Relaxed structures: Cu2InAlTe4

In Cu2InAlTe4, a fraction x of the Cu atoms was replaced by Au. Every composition used one cell of 8 atoms with 2 of these sites, and the atoms and the lattice relaxed.

Cu2InAlTe4 (I-42m), relaxed in PBEsol (our DFT code):
{"group": "I-42m", "cell": {"a": 6.089, "c": 12.148}, "sites": [["Al", "2b", 0, 0, 0.5], ["Cu", "4d", 0, 0.5, 0.25], ["In", "2a", 0, 0, 0], ["Te", "8i", 0.2375, 0.2375, 0.6377]]}

Cu2InAlTe4 (I-42m), relaxed in LDA (VASP):
{"group": "I-42m", "cell": {"a": 6.039, "c": 12.063}, "sites": [["Al", "2b", 0, 0, 0.5], ["Cu", "4d", 0, 0.5, 0.25], ["In", "2a", 0, 0, 0], ["Te", "8i", 0.2381, 0.2381, 0.6381]]}

Cu2InAlTe4 (I-42m), relaxed in r2SCAN+SOC (our DFT code):
{"group": "I-42m", "cell": {"a": 6.133, "c": 12.26}, "sites": [["Al", "2b", 0, 0, 0.5], ["Cu", "4d", 0, 0.5, 0.25], ["In", "2a", 0, 0, 0], ["Te", "8i", 0.2371, 0.2371, 0.6359]]}

CuAuInAlTe4 (I-4), relaxed in PBEsol (our DFT code):
{"group": "I-4", "cell": {"a": 6.191, "c": 12.32}, "sites": [["Al", "2b", 0, 0, 0.5], ["Au", "2d", 0, 0.5, 0.75], ["Cu", "2c", 0, 0.5, 0.25], ["In", "2a", 0, 0, 0], ["Te", "8g", 0.2259, 0.7512, 0.367]]}

CuAuInAlTe4 (I-4), relaxed in LDA (VASP):
{"group": "I-4", "cell": {"a": 6.143, "c": 12.228}, "sites": [["Al", "2b", 0, 0, 0.5], ["Au", "2d", 0, 0.5, 0.75], ["Cu", "2c", 0, 0.5, 0.25], ["In", "2a", 0, 0, 0], ["Te", "8g", 0.2262, 0.7503, 0.3666]]}

CuAuInAlTe4 (I-4), relaxed in r2SCAN+SOC (our DFT code):
{"group": "I-4", "cell": {"a": 6.224, "c": 12.428}, "sites": [["Al", "2b", 0, 0, 0.5], ["Au", "2d", 0, 0.5, 0.75], ["Cu", "2c", 0, 0.5, 0.25], ["In", "2a", 0, 0, 0], ["Te", "8g", 0.2262, 0.7523, 0.3684]]}

Au2InAlTe4 (I-42m), relaxed in PBEsol (our DFT code):
{"group": "I-42m", "cell": {"a": 6.29, "c": 12.562}, "sites": [["Al", "2b", 0, 0, 0.5], ["Au", "4d", 0, 0.5, 0.25], ["In", "2a", 0, 0, 0], ["Te", "8i", 0.2373, 0.2373, 0.6283]]}

Au2InAlTe4 (I-42m), relaxed in r2SCAN+SOC (our DFT code):
{"group": "I-42m", "cell": {"a": 6.314, "c": 12.662}, "sites": [["Al", "2b", 0, 0, 0.5], ["Au", "4d", 0, 0.5, 0.25], ["In", "2a", 0, 0, 0], ["Te", "8i", 0.2369, 0.2369, 0.6273]]}

Au2InAlTe4 (I-42m), relaxed in HSE06 (our DFT code):
{"group": "I-42m", "cell": {"a": 6.292, "c": 12.746}, "sites": [["Al", "2b", 0, 0, 0.5], ["Au", "4d", 0, 0.5, 0.25], ["In", "2a", 0, 0, 0], ["Te", "8i", 0.2374, 0.2374, 0.6256]]}
